Relaxed structures: In7AlN8

Biaxial strain was applied to In7AlN8 in the (001) plane. Positive strain is tensile. Indices refer to the conventional cell of the ordered crystal (Pm). On the hexagonal axes of the simpler crystal in which Al and In aren't told apart, (001) is of the type {0001}. The atoms and the rest of the lattice relaxed, so that the only stress is the imposed one.

In7AlN8 (Pm), -1% biaxial strain in the (001) plane, relaxed in r2SCAN (VASP):
{"group": "Pm", "cell": {"a": 5.998, "b": 3.451, "c": 11.384, "beta": 90.04}, "sites": [["Al", "1a", 0.8366, 0, 0.7472], ["In", "1a", 0.1614, 0, 0.5017], ["In", "1a", 0.1625, 0, 0.9951], ["In", "1a", 0.8311, 0, 0.2489], ["In", "1b", 0.3309, 0.5, 0.7493], ["In", "1b", 0.3365, 0.5, 0.2486], ["In", "1b", 0.6707, 0.5, 0.9888], ["In", "1b", 0.6712, 0.5, 0.5087], ["N", "1a", 0.1371, 0, 0.8049], ["N", "1a", 0.1653, 0, 0.3122], ["N", "1a", 0.83, 0, 0.0604], ["N", "1a", 0.835, 0, 0.5808], ["N", "1b", 0.3327, 0.5, 0.5619], ["N", "1b", 0.3373, 0.5, 0.0571], ["N", "1b", 0.6682, 0.5, 0.3183], ["N", "1b", 0.6934, 0.5, 0.7962]]}

In7AlN8 (Pm), -1% biaxial strain in the (001) plane, relaxed in PBE (VASP):
{"group": "Pm", "cell": {"a": 6.05, "b": 3.482, "c": 11.494, "beta": 90.04}, "sites": [["Al", "1a", 0.8366, 0, 0.7473], ["In", "1a", 0.1615, 0, 0.5018], ["In", "1a", 0.1625, 0, 0.9949], ["In", "1a", 0.8311, 0, 0.2488], ["In", "1b", 0.3309, 0.5, 0.7492], ["In", "1b", 0.3364, 0.5, 0.2486], ["In", "1b", 0.6707, 0.5, 0.9888], ["In", "1b", 0.6713, 0.5, 0.5087], ["N", "1a", 0.1371, 0, 0.8049], ["N", "1a", 0.1652, 0, 0.3123], ["N", "1a", 0.83, 0, 0.0603], ["N", "1a", 0.8349, 0, 0.581], ["N", "1b", 0.3327, 0.5, 0.5619], ["N", "1b", 0.3371, 0.5, 0.0572], ["N", "1b", 0.6682, 0.5, 0.3183], ["N", "1b", 0.6938, 0.5, 0.7962]]}

In7AlN8 (Pm), -0.5% biaxial strain in the (001) plane, relaxed in r2SCAN (VASP):
{"group": "Pm", "cell": {"a": 6.028, "b": 3.468, "c": 11.342, "beta": 90.04}, "sites": [["Al", "1a", 0.8369, 0, 0.7472], ["In", "1a", 0.1617, 0, 0.5023], ["In", "1a", 0.1623, 0, 0.9956], ["In", "1a", 0.8311, 0, 0.2495], ["In", "1b", 0.3309, 0.5, 0.7499], ["In", "1b", 0.3365, 0.5, 0.249], ["In", "1b", 0.6708, 0.5, 0.9893], ["In", "1b", 0.671, 0.5, 0.5092], ["N", "1a", 0.1371, 0, 0.8045], ["N", "1a", 0.1654, 0, 0.3117], ["N", "1a", 0.8299, 0, 0.06], ["N", "1a", 0.835, 0, 0.5801], ["N", "1b", 0.3327, 0.5, 0.5616], ["N", "1b", 0.3371, 0.5, 0.0565], ["N", "1b", 0.6681, 0.5, 0.3178], ["N", "1b", 0.6936, 0.5, 0.7958]]}

In7AlN8 (Pm), -0.5% biaxial strain in the (001) plane, relaxed in PBE (VASP):
{"group": "Pm", "cell": {"a": 6.08, "b": 3.499, "c": 11.455, "beta": 90.04}, "sites": [["Al", "1a", 0.8369, 0, 0.7474], ["In", "1a", 0.1617, 0, 0.5023], ["In", "1a", 0.1623, 0, 0.9954], ["In", "1a", 0.8311, 0, 0.2493], ["In", "1b", 0.3309, 0.5, 0.7497], ["In", "1b", 0.3363, 0.5, 0.249], ["In", "1b", 0.6707, 0.5, 0.9893], ["In", "1b", 0.6712, 0.5, 0.5091], ["N", "1a", 0.1371, 0, 0.8045], ["N", "1a", 0.1653, 0, 0.3119], ["N", "1a", 0.83, 0, 0.06], ["N", "1a", 0.8349, 0, 0.5804], ["N", "1b", 0.3327, 0.5, 0.5615], ["N", "1b", 0.337, 0.5, 0.0567], ["N", "1b", 0.6681, 0.5, 0.3178], ["N", "1b", 0.6939, 0.5, 0.7959]]}

In7AlN8 (Pm), +0.5% biaxial strain in the (001) plane, relaxed in r2SCAN (VASP):
{"group": "Pm", "cell": {"a": 6.089, "b": 3.503, "c": 11.258, "beta": 90.05}, "sites": [["Al", "1a", 0.8374, 0, 0.7472], ["In", "1a", 0.1619, 0, 0.9966], ["In", "1a", 0.1622, 0, 0.5033], ["In", "1a", 0.8311, 0, 0.2506], ["In", "1b", 0.3307, 0.5, 0.7511], ["In", "1b", 0.3363, 0.5, 0.2499], ["In", "1b", 0.6707, 0.5, 0.5101], ["In", "1b", 0.6709, 0.5, 0.9904], ["N", "1a", 0.1371, 0, 0.8036], ["N", "1a", 0.1654, 0, 0.3108], ["N", "1a", 0.8299, 0, 0.0593], ["N", "1a", 0.835, 0, 0.5788], ["N", "1b", 0.3328, 0.5, 0.5608], ["N", "1b", 0.3369, 0.5, 0.0554], ["N", "1b", 0.6679, 0.5, 0.3169], ["N", "1b", 0.6939, 0.5, 0.7951]]}

In7AlN8 (Pm), +0.5% biaxial strain in the (001) plane, relaxed in PBE (VASP):
{"group": "Pm", "cell": {"a": 6.141, "b": 3.535, "c": 11.376, "beta": 90.05}, "sites": [["Al", "1a", 0.8374, 0, 0.7474], ["In", "1a", 0.162, 0, 0.9963], ["In", "1a", 0.1622, 0, 0.5033], ["In", "1a", 0.8311, 0, 0.2503], ["In", "1b", 0.3307, 0.5, 0.7507], ["In", "1b", 0.3361, 0.5, 0.2499], ["In", "1b", 0.6708, 0.5, 0.9903], ["In", "1b", 0.6708, 0.5, 0.51], ["N", "1a", 0.1371, 0, 0.8037], ["N", "1a", 0.1653, 0, 0.311], ["N", "1a", 0.83, 0, 0.0593], ["N", "1a", 0.8349, 0, 0.5792], ["N", "1b", 0.3328, 0.5, 0.5608], ["N", "1b", 0.3367, 0.5, 0.0556], ["N", "1b", 0.6679, 0.5, 0.3169], ["N", "1b", 0.6943, 0.5, 0.7953]]}

In7AlN8 (Pm), +1% biaxial strain in the (001) plane, relaxed in r2SCAN (VASP):
{"group": "Pm", "cell": {"a": 6.119, "b": 3.521, "c": 11.216, "beta": 90.05}, "sites": [["Al", "1a", 0.8377, 0, 0.7473], ["In", "1a", 0.1617, 0, 0.9971], ["In", "1a", 0.1624, 0, 0.5039], ["In", "1a", 0.8311, 0, 0.2512], ["In", "1b", 0.3306, 0.5, 0.7516], ["In", "1b", 0.3363, 0.5, 0.2504], ["In", "1b", 0.6705, 0.5, 0.5106], ["In", "1b", 0.671, 0.5, 0.9909], ["N", "1a", 0.1371, 0, 0.8032], ["N", "1a", 0.1655, 0, 0.3103], ["N", "1a", 0.8299, 0, 0.059], ["N", "1a", 0.835, 0, 0.5782], ["N", "1b", 0.3329, 0.5, 0.5604], ["N", "1b", 0.3367, 0.5, 0.0548], ["N", "1b", 0.6678, 0.5, 0.3164], ["N", "1b", 0.694, 0.5, 0.7948]]}

In7AlN8 (Pm), +1% biaxial strain in the (001) plane, relaxed in PBE (VASP):
{"group": "Pm", "cell": {"a": 6.172, "b": 3.552, "c": 11.336, "beta": 90.05}, "sites": [["Al", "1a", 0.8377, 0, 0.7475], ["In", "1a", 0.1618, 0, 0.9968], ["In", "1a", 0.1624, 0, 0.5038], ["In", "1a", 0.831, 0, 0.2508], ["In", "1b", 0.3306, 0.5, 0.7512], ["In", "1b", 0.336, 0.5, 0.2503], ["In", "1b", 0.6707, 0.5, 0.5104], ["In", "1b", 0.6708, 0.5, 0.9907], ["N", "1a", 0.1371, 0, 0.8033], ["N", "1a", 0.1653, 0, 0.3106], ["N", "1a", 0.8299, 0, 0.0589], ["N", "1a", 0.8349, 0, 0.5786], ["N", "1b", 0.3329, 0.5, 0.5604], ["N", "1b", 0.3365, 0.5, 0.0551], ["N", "1b", 0.6678, 0.5, 0.3165], ["N", "1b", 0.6944, 0.5, 0.795]]}

In7AlN8 (Pm), +1% biaxial strain in the (001) plane, other dimensions held, relaxed in r2SCAN (VASP):
{"group": "Pm", "cell": {"a": 6.119, "b": 3.521, "c": 11.302, "beta": 90.04}, "sites": [["Al", "1a", 0.8377, 0, 0.7471], ["In", "1a", 0.1618, 0, 0.9966], ["In", "1a", 0.1624, 0, 0.5034], ["In", "1a", 0.8311, 0, 0.2507], ["In", "1b", 0.3305, 0.5, 0.7509], ["In", "1b", 0.3362, 0.5, 0.25], ["In", "1b", 0.6707, 0.5, 0.5102], ["In", "1b", 0.6709, 0.5, 0.9906], ["N", "1a", 0.1371, 0, 0.8035], ["N", "1a", 0.1654, 0, 0.3108], ["N", "1a", 0.83, 0, 0.0593], ["N", "1a", 0.8351, 0, 0.5787], ["N", "1b", 0.3329, 0.5, 0.5607], ["N", "1b", 0.3366, 0.5, 0.0553], ["N", "1b", 0.6678, 0.5, 0.3167], ["N", "1b", 0.6938, 0.5, 0.7953]]}

In7AlN8 (Pm), +1% biaxial strain in the (001) plane, other dimensions held, relaxed in PBE (VASP):
{"group": "Pm", "cell": {"a": 6.172, "b": 3.552, "c": 11.416, "beta": 90.04}, "sites": [["Al", "1a", 0.8377, 0, 0.7473], ["In", "1a", 0.1619, 0, 0.9963], ["In", "1a", 0.1624, 0, 0.5034], ["In", "1a", 0.8311, 0, 0.2504], ["In", "1b", 0.3305, 0.5, 0.7506], ["In", "1b", 0.336, 0.5, 0.25], ["In", "1b", 0.6707, 0.5, 0.9905], ["In", "1b", 0.6708, 0.5, 0.5101], ["N", "1a", 0.1372, 0, 0.8036], ["N", "1a", 0.1653, 0, 0.311], ["N", "1a", 0.83, 0, 0.0592], ["N", "1a", 0.835, 0, 0.5791], ["N", "1b", 0.3329, 0.5, 0.5607], ["N", "1b", 0.3365, 0.5, 0.0556], ["N", "1b", 0.6679, 0.5, 0.3168], ["N", "1b", 0.6943, 0.5, 0.7954]]}
